Relaxed structures: AgReO4

In AgReO4, every Ag atom was replaced by Li, Na or Au. Each began in the structure of AgReO4, and the atoms and the lattice relaxed within its symmetry.

AgReO4 (I41/a), relaxed in PBEsol (SIESTA):
{"group": "I4_1/a", "origin": 2, "cell": {"a": 5.316, "c": 11.516}, "sites": [["Ag", "4a", 0, 0.25, 0.125], ["O", "16f", 0.1403, 0.0163, 0.7107], ["Re", "4b", 0, 0.25, 0.625]]}

LiReO4 (started in Fd-3m), relaxed in r2SCAN (our DFT code):
{"group": "I4_1/amd", "origin": 2, "cell": {"a": 6.132, "c": 8.676}, "sites": [["Li", "4b", 0, 0.25, 0.375], ["O", "16h", 0, 0.0199, 0.76], ["Re", "4a", 0, 0.25, 0.875]]}

LiReO4 (started in Fd-3m), relaxed in PBEsol (SIESTA):
{"group": "I4_1/amd", "origin": 2, "cell": {"a": 6.158, "c": 8.718}, "sites": [["Li", "4b", 0, 0.25, 0.375], ["O", "16h", 0, 0.0192, 0.7597], ["Re", "4a", 0, 0.25, 0.875]]}

NaReO4 (I41/a), relaxed in PBE (our DFT code):
{"group": "I4_1/a", "origin": 2, "cell": {"a": 5.51, "c": 11.851}, "sites": [["Na", "4a", 0, 0.25, 0.125], ["O", "16f", 0.125, 0.0208, 0.7084], ["Re", "4b", 0, 0.25, 0.625]]}

NaReO4 (I41/a), relaxed in PBEsol (SIESTA):
{"group": "I4_1/a", "origin": 2, "cell": {"a": 5.358, "c": 11.596}, "sites": [["Na", "4a", 0, 0.25, 0.125], ["O", "16f", 0.1356, 0.0177, 0.71], ["Re", "4b", 0, 0.25, 0.625]]}

AuReO4 (I41/a), unstable to distortion according to a learned potential, relaxed in r2SCAN (our DFT code) (doubtful: it relaxed to a cell whose proportions differ from the given one's by over 8%):
{"group": "I4_1/a", "origin": 2, "cell": {"a": 5.481, "c": 11.262}, "sites": [["Au", "4a", 0, 0.25, 0.125], ["O", "16f", 0.1269, 0.0223, 0.7134], ["Re", "4b", 0, 0.25, 0.625]]}

AuReO4 (I41/a), unstable to distortion according to a learned potential, relaxed in PBEsol (SIESTA) (doubtful: it relaxed to a cell whose proportions differ from the given one's by over 8%):
{"group": "I4_1/a", "origin": 2, "cell": {"a": 5.361, "c": 11.371}, "sites": [["Au", "4a", 0, 0.25, 0.125], ["O", "16f", 0.1386, 0.0177, 0.7125], ["Re", "4b", 0, 0.25, 0.625]]}

NaReO4 (I41/a), held on the lattice of AgReO4, relaxed in PBE (our DFT code):
{"group": "I4_1/a", "origin": 2, "cell": {"a": 5.585, "c": 11.586}, "sites": [["Na", "4a", 0, 0.25, 0.125], ["O", "16f", 0.1201, 0.0227, 0.7106], ["Re", "4b", 0, 0.25, 0.625]]}

NaReO4 (I41/a), held on the lattice of AgReO4, relaxed in r2SCAN (our DFT code):
{"group": "I4_1/a", "origin": 2, "cell": {"a": 5.368, "c": 11.577}, "sites": [["Na", "4a", 0, 0.25, 0.125], ["O", "16f", 0.1338, 0.0195, 0.7094], ["Re", "4b", 0, 0.25, 0.625]]}

NaReO4 (I41/a), held on the lattice of AgReO4, relaxed in PBEsol (SIESTA):
{"group": "I4_1/a", "origin": 2, "cell": {"a": 5.316, "c": 11.516}, "sites": [["Na", "4a", 0, 0.25, 0.125], ["O", "16f", 0.1379, 0.0164, 0.7104], ["Re", "4b", 0, 0.25, 0.625]]}
